Relaxed structures: Mg2Sc2Cu

A uniaxial stress strained Mg2Sc2Cu along [100]. Positive strain is tensile. Indices refer to the conventional cell of the ordered crystal (I4/mmm). The atoms and the rest of the lattice relaxed, so that the only stress is the imposed one.

Mg2Sc2Cu (I4/mmm), relaxed in HSE06 (our DFT code):
{"group": "I4/mmm", "cell": {"a": 3.309, "c": 19.121}, "sites": [["Cu", "2a", 0, 0, 0], ["Mg", "4e", 0, 0, 0.1975], ["Sc", "4e", 0, 0, 0.4189]]}

Mg2Sc2Cu (I4/mmm), relaxed in HSE03 (our DFT code):
{"group": "I4/mmm", "cell": {"a": 3.309, "c": 19.164}, "sites": [["Cu", "2a", 0, 0, 0], ["Mg", "4e", 0, 0, 0.1973], ["Sc", "4e", 0, 0, 0.4188]]}

Mg2Sc2Cu (I4/mmm), relaxed in LDA (SIESTA):
{"group": "I4/mmm", "cell": {"a": 3.18, "c": 18.97}, "sites": [["Cu", "2a", 0, 0, 0], ["Mg", "4e", 0, 0, 0.1962], ["Sc", "4e", 0, 0, 0.4194]]}

Mg2Sc2Cu (I4/mmm), -0.5% uniaxial strain along [100], relaxed in r2SCAN (our DFT code) (doubtful: two programs disagree under PBEsol):
{"group": "Immm", "cell": {"a": 3.262, "b": 3.273, "c": 19.355}, "sites": [["Cu", "2a", 0, 0, 0], ["Mg", "4i", 0, 0, 0.1971], ["Sc", "4i", 0, 0, 0.4196]]}

Mg2Sc2Cu (I4/mmm), -0.5% uniaxial strain along [100], relaxed in PBEsol (our DFT code) (doubtful: two programs disagree under PBEsol):
{"group": "Immm", "cell": {"a": 3.223, "b": 3.239, "c": 19.366}, "sites": [["Cu", "2a", 0, 0, 0], ["Mg", "4i", 0, 0, 0.1961], ["Sc", "4i", 0, 0, 0.4198]]}

Mg2Sc2Cu (I4/mmm), -0.5% uniaxial strain along [100], relaxed in r2SCAN+rVV10 (our DFT code):
{"group": "Immm", "cell": {"a": 3.251, "b": 3.264, "c": 19.293}, "sites": [["Cu", "2a", 0, 0, 0], ["Mg", "4i", 0, 0, 0.1973], ["Sc", "4i", 0, 0, 0.4194]]}

Mg2Sc2Cu (I4/mmm), -0.5% uniaxial strain along [100], relaxed in HSE06 (our DFT code):
{"group": "Immm", "cell": {"a": 3.295, "b": 3.309, "c": 19.194}, "sites": [["Cu", "2a", 0, 0, 0], ["Mg", "4i", 0, 0, 0.1973], ["Sc", "4i", 0, 0, 0.419]]}

Mg2Sc2Cu (I4/mmm), -0.5% uniaxial strain along [100], relaxed in HSE03 (our DFT code):
{"group": "Immm", "cell": {"a": 3.295, "b": 3.308, "c": 19.241}, "sites": [["Cu", "2a", 0, 0, 0], ["Mg", "4i", 0, 0, 0.1971], ["Sc", "4i", 0, 0, 0.4189]]}

Mg2Sc2Cu (I4/mmm), -0.5% uniaxial strain along [100], relaxed in LDA (SIESTA):
{"group": "Immm", "cell": {"a": 3.165, "b": 3.178, "c": 19.057}, "sites": [["Cu", "2a", 0, 0, 0], ["Mg", "4i", 0, 0, 0.1961], ["Sc", "4i", 0, 0, 0.4195]]}

Mg2Sc2Cu (I4/mmm), -1% uniaxial strain along [100], relaxed in r2SCAN (our DFT code) (doubtful: two programs disagree under PBEsol):
{"group": "Immm", "cell": {"a": 3.245, "b": 3.273, "c": 19.422}, "sites": [["Cu", "2a", 0, 0, 0], ["Mg", "4i", 0, 0, 0.1971], ["Sc", "4i", 0, 0, 0.4196]]}

Mg2Sc2Cu (I4/mmm), -1% uniaxial strain along [100], relaxed in PBEsol (our DFT code) (doubtful: two programs disagree under PBEsol):
{"group": "Immm", "cell": {"a": 3.207, "b": 3.24, "c": 19.419}, "sites": [["Cu", "2a", 0, 0, 0], ["Mg", "4i", 0, 0, 0.196], ["Sc", "4i", 0, 0, 0.4198]]}

Mg2Sc2Cu (I4/mmm), -1% uniaxial strain along [100], relaxed in r2SCAN+rVV10 (our DFT code):
{"group": "Immm", "cell": {"a": 3.235, "b": 3.261, "c": 19.377}, "sites": [["Cu", "2a", 0, 0, 0], ["Mg", "4i", 0, 0, 0.1971], ["Sc", "4i", 0, 0, 0.4195]]}

Mg2Sc2Cu (I4/mmm), -1% uniaxial strain along [100], relaxed in HSE06 (our DFT code):
{"group": "Immm", "cell": {"a": 3.279, "b": 3.309, "c": 19.262}, "sites": [["Cu", "2a", 0, 0, 0], ["Mg", "4i", 0, 0, 0.1971], ["Sc", "4i", 0, 0, 0.4192]]}

Mg2Sc2Cu (I4/mmm), -1% uniaxial strain along [100], relaxed in HSE03 (our DFT code):
{"group": "Immm", "cell": {"a": 3.278, "b": 3.308, "c": 19.311}, "sites": [["Cu", "2a", 0, 0, 0], ["Mg", "4i", 0, 0, 0.1969], ["Sc", "4i", 0, 0, 0.4191]]}

Mg2Sc2Cu (I4/mmm), -1% uniaxial strain along [100], relaxed in LDA (SIESTA):
{"group": "Immm", "cell": {"a": 3.149, "b": 3.178, "c": 19.141}, "sites": [["Cu", "2a", 0, 0, 0], ["Mg", "4i", 0, 0, 0.196], ["Sc", "4i", 0, 0, 0.4196]]}

Mg2Sc2Cu (I4/mmm), -1.5% uniaxial strain along [100], relaxed in r2SCAN (our DFT code) (doubtful: two programs disagree under PBEsol):
{"group": "Immm", "cell": {"a": 3.229, "b": 3.272, "c": 19.491}, "sites": [["Cu", "2a", 0, 0, 0], ["Mg", "4i", 0, 0, 0.197], ["Sc", "4i", 0, 0, 0.4197]]}

Mg2Sc2Cu (I4/mmm), -1.5% uniaxial strain along [100], relaxed in PBEsol (our DFT code) (doubtful: two programs disagree under PBEsol):
{"group": "Immm", "cell": {"a": 3.191, "b": 3.242, "c": 19.475}, "sites": [["Cu", "2a", 0, 0, 0], ["Mg", "4i", 0, 0, 0.196], ["Sc", "4i", 0, 0, 0.4198]]}

Mg2Sc2Cu (I4/mmm), -1.5% uniaxial strain along [100], relaxed in r2SCAN+rVV10 (our DFT code):
{"group": "Immm", "cell": {"a": 3.218, "b": 3.26, "c": 19.45}, "sites": [["Cu", "2a", 0, 0, 0], ["Mg", "4i", 0, 0, 0.197], ["Sc", "4i", 0, 0, 0.4196]]}

Mg2Sc2Cu (I4/mmm), -1.5% uniaxial strain along [100], relaxed in HSE06 (our DFT code):
{"group": "Immm", "cell": {"a": 3.262, "b": 3.309, "c": 19.332}, "sites": [["Cu", "2a", 0, 0, 0], ["Mg", "4i", 0, 0, 0.197], ["Sc", "4i", 0, 0, 0.4193]]}

Mg2Sc2Cu (I4/mmm), -1.5% uniaxial strain along [100], relaxed in HSE03 (our DFT code):
{"group": "Immm", "cell": {"a": 3.262, "b": 3.307, "c": 19.384}, "sites": [["Cu", "2a", 0, 0, 0], ["Mg", "4i", 0, 0, 0.1968], ["Sc", "4i", 0, 0, 0.4192]]}

Mg2Sc2Cu (I4/mmm), -1.5% uniaxial strain along [100], relaxed in LDA (SIESTA):
{"group": "Immm", "cell": {"a": 3.133, "b": 3.177, "c": 19.221}, "sites": [["Cu", "2a", 0, 0, 0], ["Mg", "4i", 0, 0, 0.1959], ["Sc", "4i", 0, 0, 0.4196]]}

Mg2Sc2Cu (I4/mmm), -1.5% uniaxial strain along [100], other dimensions held, relaxed in r2SCAN (our DFT code) (doubtful: two programs disagree under PBEsol):
{"group": "Immm", "cell": {"a": 3.229, "b": 3.278, "c": 19.241}, "sites": [["Cu", "2a", 0, 0, 0], ["Mg", "4i", 0, 0, 0.1974], ["Sc", "4i", 0, 0, 0.4192]]}

Mg2Sc2Cu (I4/mmm), -1.5% uniaxial strain along [100], other dimensions held, relaxed in PBEsol (our DFT code) (doubtful: two programs disagree under PBEsol):
{"group": "Immm", "cell": {"a": 3.191, "b": 3.239, "c": 19.293}, "sites": [["Cu", "2a", 0, 0, 0], ["Mg", "4i", 0, 0, 0.1963], ["Sc", "4i", 0, 0, 0.4195]]}

Mg2Sc2Cu (I4/mmm), -1.5% uniaxial strain along [100], other dimensions held, relaxed in r2SCAN+rVV10 (our DFT code):
{"group": "Immm", "cell": {"a": 3.218, "b": 3.267, "c": 19.197}, "sites": [["Cu", "2a", 0, 0, 0], ["Mg", "4i", 0, 0, 0.1975], ["Sc", "4i", 0, 0, 0.4191]]}

Mg2Sc2Cu (I4/mmm), -1.5% uniaxial strain along [100], other dimensions held, relaxed in HSE06 (our DFT code):
{"group": "Immm", "cell": {"a": 3.262, "b": 3.312, "c": 19.09}, "sites": [["Cu", "2a", 0, 0, 0], ["Mg", "4i", 0, 0, 0.1976], ["Sc", "4i", 0, 0, 0.4187]]}

Mg2Sc2Cu (I4/mmm), -1.5% uniaxial strain along [100], other dimensions held, relaxed in HSE03 (our DFT code):
{"group": "Immm", "cell": {"a": 3.262, "b": 3.311, "c": 19.134}, "sites": [["Cu", "2a", 0, 0, 0], ["Mg", "4i", 0, 0, 0.1974], ["Sc", "4i", 0, 0, 0.4186]]}

Mg2Sc2Cu (I4/mmm), -1.5% uniaxial strain along [100], other dimensions held, relaxed in LDA (SIESTA):
{"group": "Immm", "cell": {"a": 3.133, "b": 3.181, "c": 18.959}, "sites": [["Cu", "2a", 0, 0, 0], ["Mg", "4i", 0, 0, 0.1964], ["Sc", "4i", 0, 0, 0.4191]]}
